Tetragonal La2SiO2 from first principles

La2SiO2 was modelled from La2SnO2 (I4/mmm) by replacing Sn by Si.

Method
We optimised the atoms and lattice with plane-wave r2SCAN in our DFT code, keeping the symmetry. For comparison we relaxed it with the hybrid HSE06 (our DFT code) and PBEsol (our DFT code).

Computing times, on virtual CPUs of a shared AMD EPYC server
Method | k-points | One run
r2SCAN (our DFT code) | 10×10×10 | 52 s on 1 CPU
PBEsol (our DFT code) | 10×10×10 | 38 s on 1 CPU
v2-sregTM (VASP) | 10×10×10 | not given
r2SCAN+SOC (our DFT code) | 10×10×10 | 1.7 min on 1 CPU
HISS+SOC (our DFT code) | 8×8×8 | 1.9 min on 16 CPUs
HSE06 (our DFT code) | 8×8×8 | 50 s on 4 CPUs
One run is the wall time to compute the 5-atom cell from scratch, at fixed geometry with those k-points, plus any analysis of its bands, orbitals and charges, which differs between methods.

A machine-learned potential finds that this structure, once disturbed, distorts and gains at least 111 meV per atom. HSE06 tends to make a metal's bands too wide and its moments too large, so a GGA is often nearer to measurement. The density of states is a broadened average over interpolated bands, and can be 20% or more from the value at the Fermi level itself.

Properties
Property | r2SCAN | HSE06 | PBEsol
Formation energy (eV/atom) | −2.481 | −2.355 | −2.318
Volume per atom (Å³) | 22.25 | 22.26 | 21.30
Bulk modulus (GPa) | n/a | 59 | 59
Density of states at E_F (states/eV per atom) | 0.75 | 0.33 | 0.84
Shear modulus (GPa) | n/a | 31 | 28
Debye temperature from elasticity (K) | n/a | 292 | 277

It has no band gap in r2SCAN, and the states at the Fermi level are mainly Si p. It has none in HISS+SOC or HSE06 either.

Stability
At 0 K, PBEsol finds no imaginary vibration at the zone centre, though the machine-learned potential MACE-MPA-0 finds almost no stiffness against one strain.

Structure
The crystal is tetragonal (I4/mmm). Its primitive cell in JSON:
{"lattice_angstrom": [[-3.9699, 0.0, 0.0], [0.0, 3.9699, 0.0], [1.985, -1.985, -7.059]], "species": ["O", "O", "Si", "La", "La"], "fractional": [[0.75, 0.25, 0.5], [0.25, 0.75, 0.5], [0.0, 0.0, 0.0], [0.6607, 0.6607, 0.3214], [0.3393, 0.3393, 0.6786]]}